Be2V2GeO7 (P-421m)

The starting structure is that of Be2Y2SiO7 (P-421m), with Y replaced by V, and Si replaced by Ge.

Method
VASP relaxed the atoms and the lattice in PBE+U, with PBE PAW potentials (Be, O, V_pv, Ge_d), a 520 eV cutoff, Gaussian smearing of 0.05 eV, U = 3.25 eV on V d and 3×3×5 k-points along the computed cell's own vectors. r2SCAN was run once at that geometry, with no U, from the same starting spins. The spins are collinear and spin–orbit coupling is left out, so no moment has an orbital part. An atom's moment is the part within a sphere round it, so the atoms' moments needn't add up to the cell's. In a test, such moments on V to Ni lay typically 0.2 to 0.4 μB from measured ordered moments. In a test, a search of spin orders like the one below ended with antiparallel spins for three in four known antiferromagnets, and with parallel ones for seven in eight ferromagnets.

Computing times, on virtual CPUs of a shared Intel Xeon server
Method | k-points | Work | Runs | Total CPU time
PBE+U (VASP) | 3×3×5 | 1 cell of 24 atoms, relaxed | 6 | 86 min
r2SCAN (VASP) | 3×3×5 | 1 cell of 24 atoms, fixed geometry | 1 | 47 min
A total includes any relaxation, mostly from another method's geometry, and further runs for band edges, spin states, other properties or references, whose cells and meshes can differ.

The PBE+U formation energy is against the pure elements, each relaxed by the same method but with no U on V. It includes the fitted corrections of Wang et al. (2021) that the Materials Project uses: −0.687 eV for each O and −1.700 eV for each V. In a test on known compounds, such values lay typically 0.05 eV per atom from measured enthalpies, and over 0.18 in one case of ten. It doesn't show whether the crystal is stable against other compounds.

Structure
The crystal is tetragonal (P-421m). Its 24-atom cell in fractional coordinates:
a, b, c = 7.383, 7.383, 4.719 Å; α, β, γ = 90°, 90°, 90°
Be 0.1368 0.6368 0.1024
Be 0.6368 0.8632 0.8976
Be 0.3632 0.1368 0.8976
Be 0.8632 0.3632 0.1024
O 0.8884 0.1558 0.2243
O 0.8442 0.8884 0.7757
O 0.1558 0.1116 0.7757
O 0.1116 0.8442 0.2243
O 0.3884 0.3442 0.7757
O 0.6116 0.6558 0.7757
O 0.6558 0.3884 0.2243
O 0.3442 0.6116 0.2243
O 0.6226 0.8774 0.234
O 0.1226 0.6226 0.766
O 0.8774 0.3774 0.766
O 0.3774 0.1226 0.234
O 0.5 0 0.7235
O 0 0.5 0.2765
V 0.1308 0.3692 0.6065
V 0.6308 0.1308 0.3935
V 0.3692 0.8692 0.3935
V 0.8692 0.6308 0.6065
Ge 0.5 0.5 0
Ge 0 0 0

Spin moments in μB, in the same order of atoms:
PBE+U: 0.00 0.00 0.00 0.00 −0.01 0.01 −0.01 0.01 −0.01 0.01 −0.01 0.01 0.00 0.00 0.00 0.00 0.00 0.00 1.89 1.89 −1.89 −1.89 0.00 0.00
r2SCAN: 0.00 0.00 0.00 0.00 −0.01 0.01 −0.01 0.01 −0.01 0.01 −0.01 0.01 0.00 0.00 0.00 0.00 0.00 0.00 1.82 1.82 −1.82 −1.82 0.00 0.00

Results
Net spin moment of the 24-atom cell: PBE+U gives 0.00 μB, r2SCAN gives 0.00 μB
Formation energy: PBE+U gives −2.490 eV/atom
Volume: PBE+U gives 10.72 Å³ per atom

In PBE+U the state given has antiparallel spins that cancel, and a gap at the computed k-points. Its spins started with sizes of 3 μB on V. The crystal was first relaxed from a start with parallel spins, and two other patterns of signs were then tried at that geometry. The lower lay 24 meV per atom of V below the first state, so it was relaxed in its turn and is the one given. The first had parallel spins, with a net moment of 8.00 μB for this cell. An order that wasn't tried may lie lower. The relaxation kept the symmetry of the atoms and their starting spins. Any distortions of under 0.02 Å were then averaged out.